Monoclinic In2S5 from first principles

In2S5 was modelled from In2Te5 (C2/m) by replacing Te by S.

The geometry is from HSE06+D3 (VASP, 450 eV cutoff) under symmetry constraints. Values from r2SCAN+D3(BJ) (VASP) and the machine-learned potential PET-MAD-S 1.6+D3(BJ) follow a separate relaxation.

Computing times, on virtual CPUs of a shared Intel Xeon server
Method | k-points | One run
HSE06+D3 (VASP) | 4×4×4 | not given
r2SCAN+D3(BJ) (VASP) | 6×6×6 | not given
r2SCAN+D4 (VASP) | 6×6×6 | not given
TASK (GPAW) | 6×6×6 | 5.3 min on 4 CPUs
r2SCAN0 (VASP) | 3×3×3 | not given
PET-MAD-S 1.6+D3(BJ) | n/a | under 1 s on 1 CPU
One run is the wall time to compute the 7-atom cell from scratch, at fixed geometry with those k-points, plus any analysis of its bands, orbitals and charges, which differs between methods. Semilocal runs correct the energies, forces and stresses of HSE06+D3 (VASP) for a coarse k-mesh, and a single run's time leaves them out.

A machine-learned potential finds that this structure, once disturbed, distorts and gains at least 95 meV per atom. The formation energy's elemental references include the S8 molecule. HSE06+D3 (VASP): In tests on layered crystals, this functional mostly had a layer's own lattice within 1%, but put the layers 2 to 3% too far apart. The HSE06+D3 k-mesh is coarse, which can put its gap about 0.05 eV off.

The crystal is monoclinic (C2/m). Its primitive cell in extended XYZ format, in Å:
7
Lattice="0 -3.69 0 -6.2626 1.845 -0.0399 -0.9826 1.845 -7.5394" pbc="T T T"
In -5.655 0 -2.885
In -1.59 0 -4.695
S 0 0 0
S -1.949 -1.845 -3.079
S -5.296 1.845 -4.501
S -2.478 0 -6.911
S -4.767 0 -0.668

Band gap (eV): HSE06+D3 gives 1.93, r2SCAN+D3(BJ) gives 1.28
Formation energy (eV/atom): r2SCAN+D3(BJ) gives −0.394, PET-MAD-S 1.6+D3(BJ) gives −0.436
Volume per atom (Å³): HSE06+D3 gives 24.87, r2SCAN+D3(BJ) gives 23.59, PET-MAD-S 1.6+D3(BJ) gives 23.42
Bulk modulus (GPa): PET-MAD-S 1.6+D3(BJ) gives 23

In HSE06+D3 the gap is indirect. r2SCAN0 typically makes a semiconductor's gap 0.7 eV too wide. The hybrid r2SCAN0 in the program VASP disagrees on the band gap, giving 2.76 eV.

At 0 K, PET-MAD-S 1.6+D3(BJ) finds it unstable, with imaginary vibration at the zone centre (down to 309i cm⁻¹).